Relaxed structures: WMo3Se2Te6

One point defect at a time was put into WMo3Se2Te6: W-on-Mo antisite (site 2 of 3); Se-on-Te antisite (site 4 of 6); Mo-on-Te antisite (site 5 of 6). The perfect cell has 24 atoms. Its lattice was held, and the atoms relaxed.

A neutral W-on-Mo antisite (site 2 of 3) in WMo3Se2Te6 (Cm), 24-atom cell, relaxed in r2SCAN+rVV10:
24
Lattice="0 -6.9602 0 1.2435 3.4801 -5.8981 14.2236 -1.74 -0.0814" pbc="T T T"
Te 6.495 -1.74 -5.817
Te 6.495 1.74 -5.817
Te 13.705 -3.48 -5.328
Te 13.705 0 -5.328
W 11.717 -5.22 -4.711
W 11.717 -1.74 -4.712
Mo 4.293 -1.747 -4.225
Mo 4.293 1.747 -4.224
Se 2.53 -3.48 -3.573
Se 2.531 0 -3.568
Te 9.521 -5.22 -3.124
Te 9.521 -1.74 -3.124
Te 5.881 -3.48 -2.867
Te 5.873 0 -2.869
Te 13.086 -5.22 -2.372
Te 13.086 -1.74 -2.372
Mo 11.096 -6.96 -1.773
Mo 11.096 -3.48 -1.773
Mo 3.674 -3.48 -1.286
W 3.658 0 -1.282
Se 1.911 -5.224 -0.626
Se 1.911 -1.736 -0.626
Te 8.905 -6.96 -0.179
Te 8.905 -3.48 -0.179

A neutral W-on-Mo antisite (site 2 of 3) in WMo3Se2Te6 (Cm), 24-atom cell, relaxed in rVV10:
24
Lattice="0 -7.0752 0 1.2641 3.5376 -5.9957 14.2762 -1.7688 -0.1214" pbc="T T T"
Te 6.556 -1.769 -5.923
Te 6.556 1.769 -5.923
Te 13.798 -3.538 -5.445
Te 13.797 0 -5.445
W 11.775 -5.307 -4.818
W 11.775 -1.769 -4.818
Mo 4.317 -1.776 -4.304
Mo 4.317 1.776 -4.304
Se 2.525 -3.537 -3.642
Se 2.525 0 -3.638
Te 9.543 -5.307 -3.204
Te 9.543 -1.769 -3.204
Te 5.932 -3.537 -2.924
Te 5.923 0 -2.926
Te 13.167 -5.306 -2.44
Te 13.167 -1.769 -2.439
Mo 11.144 -7.075 -1.831
Mo 11.144 -3.538 -1.831
Mo 3.688 -3.537 -1.318
W 3.671 0 -1.313
Se 1.894 -5.309 -0.646
Se 1.894 -1.766 -0.646
Te 8.916 -7.075 -0.211
Te 8.916 -3.538 -0.211

A neutral Se-on-Te antisite (site 4 of 6) in WMo3Se2Te6 (Cm), 24-atom cell, relaxed in r2SCAN+rVV10:
24
Lattice="0 -6.9602 0 1.2435 3.4801 -5.8981 14.2236 -1.74 -0.0814" pbc="T T T"
Se 6.313 -1.74 -5.855
Te 6.521 1.74 -5.812
Te 13.698 -3.481 -5.33
Te 13.7 0.001 -5.33
W 11.708 -5.221 -4.717
W 11.713 -1.74 -4.713
Mo 4.327 -1.74 -4.257
Mo 4.314 1.74 -4.224
Se 2.567 -3.474 -3.561
Se 2.567 -0.006 -3.561
Te 9.516 -5.22 -3.125
Te 9.512 -1.74 -3.131
Te 5.899 -3.479 -2.862
Te 5.899 0 -2.863
Te 13.075 -5.22 -2.375
Te 13.079 -1.741 -2.372
Mo 11.087 -6.962 -1.774
Mo 11.086 -3.478 -1.773
Mo 3.695 -3.511 -1.256
Mo 3.695 0.031 -1.256
Se 1.895 -5.22 -0.627
Se 1.948 -1.74 -0.623
Te 8.895 -6.956 -0.179
Te 8.894 -3.484 -0.179

A neutral Se-on-Te antisite (site 4 of 6) in WMo3Se2Te6 (Cm), 24-atom cell, relaxed in rVV10:
24
Lattice="0 -7.0752 0 1.2641 3.5376 -5.9957 14.2762 -1.7688 -0.1214" pbc="T T T"
Se 6.376 -1.768 -5.961
Te 6.585 1.769 -5.917
Te 13.789 -3.539 -5.447
Te 13.791 0.001 -5.447
W 11.763 -5.308 -4.824
W 11.769 -1.769 -4.82
Mo 4.354 -1.768 -4.338
Mo 4.34 1.769 -4.303
Se 2.564 -3.53 -3.629
Se 2.564 -0.006 -3.63
Te 9.536 -5.307 -3.205
Te 9.53 -1.769 -3.212
Te 5.952 -3.536 -2.92
Te 5.952 0 -2.92
Te 13.153 -5.306 -2.443
Te 13.158 -1.77 -2.44
Mo 11.132 -7.079 -1.832
Mo 11.131 -3.535 -1.831
Mo 3.712 -3.569 -1.286
Mo 3.711 0.032 -1.286
Se 1.881 -5.306 -0.647
Se 1.935 -1.768 -0.643
Te 8.902 -7.071 -0.212
Te 8.901 -3.543 -0.212

A neutral Mo-on-Te antisite (site 5 of 6) in WMo3Se2Te6 (Cm), 24-atom cell, relaxed in r2SCAN+rVV10:
24
Lattice="0 -6.9602 0 1.2435 3.4801 -5.8981 14.2236 -1.74 -0.0814" pbc="T T T"
Te 6.468 -1.733 -5.833
Te 6.47 1.737 -5.829
Te 13.758 -3.482 -5.312
Te 13.754 -0.001 -5.315
W 11.775 -5.22 -4.671
W 11.795 -1.744 -4.531
Mo 4.249 1.743 -4.251
Mo 4.255 -1.74 -4.244
Se 2.497 -3.478 -3.59
Se 2.496 0.001 -3.575
Te 9.411 -1.742 -3.152
Te 9.529 -5.223 -3.132
Te 5.838 -3.482 -2.88
Te 5.845 0.005 -2.885
Te 13.168 -5.224 -2.356
Mo 12.93 -1.74 -2.334
Mo 11.206 -7.061 -1.832
Mo 11.209 -3.381 -1.84
Mo 3.622 -3.474 -1.296
Mo 3.643 -0.002 -1.29
Se 1.876 -5.234 -0.645
Se 1.869 -1.722 -0.648
Te 8.968 -6.96 -0.156
Te 8.974 -3.484 -0.157

A neutral Mo-on-Te antisite (site 5 of 6) in WMo3Se2Te6 (Cm), 24-atom cell, relaxed in rVV10:
24
Lattice="0 -7.0752 0 1.2641 3.5376 -5.9957 14.2762 -1.7688 -0.1214" pbc="T T T"
Te 6.531 -1.761 -5.941
Te 6.535 1.765 -5.935
Te 13.848 -3.54 -5.432
Te 13.833 -0.002 -5.427
W 11.824 -5.297 -4.78
W 11.849 -1.784 -4.618
Mo 4.282 -1.769 -4.324
Mo 4.275 1.772 -4.333
Se 2.495 -3.535 -3.659
Se 2.493 0.001 -3.642
Te 9.556 -5.308 -3.204
Te 9.417 -1.774 -3.234
Te 5.889 -3.54 -2.937
Te 5.897 0.006 -2.943
Te 13.237 -5.309 -2.423
Mo 13.028 -1.766 -2.406
Mo 11.258 -7.2 -1.896
Mo 11.263 -3.415 -1.905
Mo 3.637 -3.529 -1.326
Mo 3.66 -0.003 -1.321
Se 1.864 -5.321 -0.667
Se 1.854 -1.749 -0.67
Te 8.971 -7.074 -0.194
Te 8.989 -3.544 -0.186
